Relaxed structures: ZnAl6SnN8

In ZnAl6SnN8, one Al atom in 12 (site 3 of 3) was replaced by Ga or Pb. All runs used one cell of 32 atoms, in which the atoms and the lattice relaxed.

ZnAl6SnN8 (P-42m), relaxed in r2SCAN+rVV10:
{"group": "P-42m", "cell": {"a": 4.48, "c": 8.844}, "sites": [["Al", "1b", 0.5, 0.5, 0.5], ["Al", "1d", 0.5, 0.5, 0], ["Al", "4m", 0, 0.5, 0.2621], ["N", "4n", 0.2624, 0.2624, 0.6306], ["N", "4n", 0.2641, 0.2641, 0.1324], ["Sn", "1a", 0, 0, 0], ["Zn", "1c", 0, 0, 0.5]]}

ZnAl6SnN8 (P-42m), relaxed in HSE06:
{"group": "P-42m", "cell": {"a": 4.482, "c": 8.853}, "sites": [["Al", "1b", 0.5, 0.5, 0.5], ["Al", "1d", 0.5, 0.5, 0], ["Al", "4m", 0, 0.5, 0.2617], ["N", "4n", 0.2628, 0.2628, 0.6311], ["N", "4n", 0.2632, 0.2632, 0.1317], ["Sn", "1a", 0, 0, 0], ["Zn", "1c", 0, 0, 0.5]]}

Ga substituting for Al (site 3 of 3) in ZnAl6SnN8 (P-42m), 1 in 12, relaxed in r2SCAN:
{"group": "I-4m2", "cell": {"a": 6.359, "c": 17.736}, "sites": [["Al", "2c", 0, 0.5, 0.25], ["Al", "4f", 0, 0.5, 0.5008], ["Al", "16j", 0.2487, 0.251, 0.3695], ["Ga", "2d", 0, 0.5, 0.75], ["N", "8i", 0, 0.2561, 0.8173], ["N", "8i", 0, 0.2627, 0.3153], ["N", "8i", 0, 0.2632, 0.5664], ["N", "8i", 0, 0.2651, 0.0654], ["Sn", "2a", 0, 0, 0], ["Sn", "2b", 0, 0, 0.5], ["Zn", "4e", 0, 0, 0.2502]]}

Ga substituting for Al (site 3 of 3) in ZnAl6SnN8 (P-42m), 1 in 12, relaxed in PBEsol:
{"group": "I-4m2", "cell": {"a": 6.367, "c": 17.727}, "sites": [["Al", "2c", 0, 0.5, 0.25], ["Al", "4f", 0, 0.5, 0.5008], ["Al", "16j", 0.2487, 0.2509, 0.3694], ["Ga", "2d", 0, 0.5, 0.75], ["N", "8i", 0, 0.2557, 0.8168], ["N", "8i", 0, 0.2619, 0.315], ["N", "8i", 0, 0.2633, 0.5666], ["N", "8i", 0, 0.2651, 0.0656], ["Sn", "2a", 0, 0, 0], ["Sn", "2b", 0, 0, 0.5], ["Zn", "4e", 0, 0, 0.2501]]}

Ga substituting for Al (site 3 of 3) in ZnAl6SnN8 (P-42m), 1 in 12, relaxed in r2SCAN+rVV10:
{"group": "I-4m2", "cell": {"a": 6.351, "c": 17.701}, "sites": [["Al", "2c", 0, 0.5, 0.25], ["Al", "4f", 0, 0.5, 0.5008], ["Al", "16j", 0.2487, 0.251, 0.3695], ["Ga", "2d", 0, 0.5, 0.75], ["N", "8i", 0, 0.256, 0.8172], ["N", "8i", 0, 0.2625, 0.3153], ["N", "8i", 0, 0.2632, 0.5665], ["N", "8i", 0, 0.2652, 0.0655], ["Sn", "2a", 0, 0, 0], ["Sn", "2b", 0, 0, 0.5], ["Zn", "4e", 0, 0, 0.2502]]}

Ga substituting for Al (site 3 of 3) in ZnAl6SnN8 (P-42m), 1 in 12, relaxed in HSE06:
{"group": "I-4m2", "cell": {"a": 6.352, "c": 17.729}, "sites": [["Al", "2c", 0, 0.5, 0.25], ["Al", "4f", 0, 0.5, 0.5009], ["Al", "16j", 0.2487, 0.2511, 0.3697], ["Ga", "2d", 0, 0.5, 0.75], ["N", "8i", 0, 0.2565, 0.8175], ["N", "8i", 0, 0.2624, 0.5661], ["N", "8i", 0, 0.2629, 0.3155], ["N", "8i", 0, 0.2644, 0.0651], ["Sn", "2a", 0, 0, 0], ["Sn", "2b", 0, 0, 0.5], ["Zn", "4e", 0, 0, 0.2501]]}

Pb substituting for Al (site 3 of 3) in ZnAl6SnN8 (P-42m), 1 in 12, spin-polarized, relaxed in r2SCAN:
{"group": "I-4m2", "cell": {"a": 6.424, "c": 18.002}, "sites": [["Al", "2c", 0, 0.5, 0.25], ["Al", "4f", 0, 0.5, 0.5061], ["Al", "16j", 0.242, 0.2579, 0.1264], ["N", "8i", 0, 0.2261, 0.8289], ["N", "8i", 0, 0.258, 0.5677], ["N", "8i", 0, 0.264, 0.3155], ["N", "8i", 0, 0.273, 0.0605], ["Pb", "2d", 0, 0.5, 0.75], ["Sn", "2a", 0, 0, 0], ["Sn", "2b", 0, 0, 0.5], ["Zn", "4e", 0, 0, 0.2497]]}

Pb substituting for Al (site 3 of 3) in ZnAl6SnN8 (P-42m), 1 in 12, spin-polarized, relaxed in PBEsol (doubtful):
{"group": "I-4m2", "cell": {"a": 6.427, "c": 17.994}, "sites": [["Al", "2c", 0, 0.5, 0.25], ["Al", "4f", 0, 0.5, 0.5062], ["Al", "16j", 0.2419, 0.2579, 0.1267], ["N", "8i", 0, 0.2258, 0.8276], ["N", "8i", 0, 0.2582, 0.5681], ["N", "8i", 0, 0.2633, 0.3151], ["N", "8i", 0, 0.2731, 0.0608], ["Pb", "2d", 0, 0.5, 0.75], ["Sn", "2a", 0, 0, 0], ["Sn", "2b", 0, 0, 0.5], ["Zn", "4e", 0, 0, 0.2505]]}

Pb substituting for Al (site 3 of 3) in ZnAl6SnN8 (P-42m), 1 in 12, spin-polarized, relaxed in r2SCAN+rVV10:
{"group": "I-4m2", "cell": {"a": 6.414, "c": 17.964}, "sites": [["Al", "2c", 0, 0.5, 0.25], ["Al", "4f", 0, 0.5, 0.5062], ["Al", "16j", 0.242, 0.2579, 0.1265], ["N", "8i", 0, 0.2259, 0.8288], ["N", "8i", 0, 0.258, 0.5678], ["N", "8i", 0, 0.2638, 0.3154], ["N", "8i", 0, 0.2732, 0.0605], ["Pb", "2d", 0, 0.5, 0.75], ["Sn", "2a", 0, 0, 0], ["Sn", "2b", 0, 0, 0.5], ["Zn", "4e", 0, 0, 0.2498]]}

Pb substituting for Al (site 3 of 3) in ZnAl6SnN8 (P-42m), 1 in 12, spin-polarized, relaxed in HSE06:
{"group": "I-4m2", "cell": {"a": 6.413, "c": 17.995}, "sites": [["Al", "2c", 0, 0.5, 0.25], ["Al", "4f", 0, 0.5, 0.5062], ["Al", "16j", 0.2417, 0.2577, 0.1263], ["N", "8i", 0, 0.2278, 0.8283], ["N", "8i", 0, 0.2573, 0.5675], ["N", "8i", 0, 0.2643, 0.3157], ["N", "8i", 0, 0.2723, 0.0602], ["Pb", "2d", 0, 0.5, 0.75], ["Sn", "2a", 0, 0, 0], ["Sn", "2b", 0, 0, 0.5], ["Zn", "4e", 0, 0, 0.25]]}
